Relaxed structures: PtRu

In PtRu, every Ru atom was replaced by Co or Ni. Each began in the structure of PtRu, and the atoms and the lattice relaxed within its symmetry.

PtRu (R-3m), relaxed in BEEF-vdW (VASP):
{"group": "R-3m", "cell": {"a": 2.765, "c": 13.482}, "sites": [["Pt", "3a", 0, 0, 0], ["Ru", "3b", 0, 0, 0.5]]}

PtCo (R-3m), spin-polarized, relaxed in r2SCAN (VASP):
{"group": "R-3m", "cell": {"a": 2.688, "c": 12.861}, "sites": [["Co", "3b", 0, 0, 0.5], ["Pt", "3a", 0, 0, 0]]}

PtCo (R-3m), spin-polarized, relaxed in BEEF-vdW (VASP):
{"group": "R-3m", "cell": {"a": 2.715, "c": 12.99}, "sites": [["Co", "3b", 0, 0, 0.5], ["Pt", "3a", 0, 0, 0]]}

PtNi (R-3m), spin-polarized, relaxed in r2SCAN (VASP):
{"group": "R-3m", "cell": {"a": 2.701, "c": 12.717}, "sites": [["Ni", "3b", 0, 0, 0.5], ["Pt", "3a", 0, 0, 0]]}

PtNi (R-3m), spin-polarized, relaxed in BEEF-vdW (VASP):
{"group": "R-3m", "cell": {"a": 2.731, "c": 12.821}, "sites": [["Ni", "3b", 0, 0, 0.5], ["Pt", "3a", 0, 0, 0]]}

PtCo (R-3m), held on the lattice of PtRu, spin-polarized, relaxed in r2SCAN (VASP):
{"group": "R-3m", "cell": {"a": 2.736, "c": 13.352}, "sites": [["Co", "3b", 0, 0, 0.5], ["Pt", "3a", 0, 0, 0]]}

PtCo (R-3m), held on the lattice of PtRu, spin-polarized, relaxed in PBEsol (Quantum ESPRESSO):
{"group": "R-3m", "cell": {"a": 2.717, "c": 13.255}, "sites": [["Co", "3b", 0, 0, 0.5], ["Pt", "3a", 0, 0, 0]]}

PtCo (R-3m), held on the lattice of PtRu, spin-polarized, relaxed in BEEF-vdW (VASP):
{"group": "R-3m", "cell": {"a": 2.765, "c": 13.482}, "sites": [["Co", "3b", 0, 0, 0.5], ["Pt", "3a", 0, 0, 0]]}
